Relaxed structures: Mn4Cu3Al

Hydrostatic pressure was applied to Mn4Cu3Al. The atoms and the lattice relaxed at each pressure.

Mn4Cu3Al (Immm), unstable to distortion according to a learned potential, relaxed in r2SCAN (VASP) (doubtful):
{"group": "Immm", "cell": {"a": 3.974, "b": 4.031, "c": 11.304}, "sites": [["Al", "2c", 0, 0, 0.5], ["Cu", "2a", 0, 0, 0], ["Cu", "4j", 0, 0.5, 0.3797], ["Mn", "4i", 0, 0, 0.2514], ["Mn", "4j", 0, 0.5, 0.1491]]}

Mn4Cu3Al (Immm), at 3 GPa, relaxed in r2SCAN (VASP):
{"group": "Immm", "cell": {"a": 3.961, "b": 4.016, "c": 11.225}, "sites": [["Al", "2c", 0, 0, 0.5], ["Cu", "2a", 0, 0, 0], ["Cu", "4j", 0, 0.5, 0.3797], ["Mn", "4i", 0, 0, 0.2513], ["Mn", "4j", 0, 0.5, 0.1484]]}

Mn4Cu3Al (Immm), at 3 GPa, relaxed in PBEsol (VASP):
{"group": "Immm", "cell": {"a": 3.936, "b": 3.989, "c": 11.289}, "sites": [["Al", "2c", 0, 0, 0.5], ["Cu", "2a", 0, 0, 0], ["Cu", "4j", 0, 0.5, 0.3796], ["Mn", "4i", 0, 0, 0.251], ["Mn", "4j", 0, 0.5, 0.1488]]}

Mn4Cu3Al (Immm), at 6 GPa, relaxed in r2SCAN (VASP):
{"group": "Immm", "cell": {"a": 3.948, "b": 4.002, "c": 11.149}, "sites": [["Al", "2c", 0, 0, 0.5], ["Cu", "2a", 0, 0, 0], ["Cu", "4j", 0, 0.5, 0.3798], ["Mn", "4i", 0, 0, 0.2513], ["Mn", "4j", 0, 0.5, 0.1476]]}

Mn4Cu3Al (Immm), at 6 GPa, relaxed in PBEsol (VASP):
{"group": "Immm", "cell": {"a": 3.93, "b": 3.982, "c": 11.168}, "sites": [["Al", "2c", 0, 0, 0.5], ["Cu", "2a", 0, 0, 0], ["Cu", "4j", 0, 0.5, 0.3796], ["Mn", "4i", 0, 0, 0.251], ["Mn", "4j", 0, 0.5, 0.1478]]}

Mn4Cu3Al (Immm), at 12 GPa, relaxed in r2SCAN (VASP):
{"group": "Immm", "cell": {"a": 3.925, "b": 3.976, "c": 11.011}, "sites": [["Al", "2c", 0, 0, 0.5], ["Cu", "2a", 0, 0, 0], ["Cu", "4j", 0, 0.5, 0.3799], ["Mn", "4i", 0, 0, 0.2511], ["Mn", "4j", 0, 0.5, 0.1463]]}

Mn4Cu3Al (Immm), at 12 GPa, relaxed in PBEsol (VASP):
{"group": "Immm", "cell": {"a": 3.908, "b": 3.959, "c": 11.018}, "sites": [["Al", "2c", 0, 0, 0.5], ["Cu", "2a", 0, 0, 0], ["Cu", "4j", 0, 0.5, 0.3797], ["Mn", "4i", 0, 0, 0.2508], ["Mn", "4j", 0, 0.5, 0.1464]]}
